Crystal record: Nb8W2Mo (C2/m)

The starting structure is a calculated one from the Alexandria database (agm005850103).

Method
PBEsol: plane-wave DFT (VASP), gave the structure
MACE-MPA-0: machine-learned potential, relaxed for itself

Computing times, on virtual CPUs of a shared Intel Xeon server
Method | k-points | One run
PBEsol (VASP) | 8×8×5 | not given
MS0 (VASP) | 8×8×5 | not given
r2SCAN (GPAW) | 8×8×5 | 14 min on 8 CPUs
MACE-MPA-0 | n/a | under 1 s on 1 CPU
One run is the wall time to compute the 11-atom cell from scratch, at fixed geometry with those k-points, plus any analysis of its bands, orbitals and charges, which differs between methods.

The density of states is a broadened average over interpolated bands, and can be 20% or more from the value at the Fermi level itself.

Structure
{"space_group": "C2/m (No. 12)", "abc_angstrom": [13.357, 4.562, 7.048], "angles": [90, 120.28, 90], "sites": [["Nb", "4i", 0.0938, 0, 0.4511], ["Nb", "4i", 0.8197, 0, 0.0856], ["Nb", "4i", 0.636, 0, 0.1846], ["Nb", "4i", 0.452, 0, 0.275], ["Mo", "2a", 0, 0, 0], ["W", "4i", 0.2736, 0, 0.3645]]}

Stability
At 0 K, MACE-MPA-0 finds no imaginary vibration at the zone centre.

Properties
Property | PBEsol | MACE-MPA-0
Formation energy (eV/atom) | −0.051 | −0.042
Volume per atom (Å³) | 16.86 | 17.53
Bulk modulus (GPa) | n/a | 214
Density of states within 0.4 eV of E_F (states/eV per atom) | 1.01 | n/a

It has no band gap in PBEsol, and the states at the Fermi level are mainly Nb d.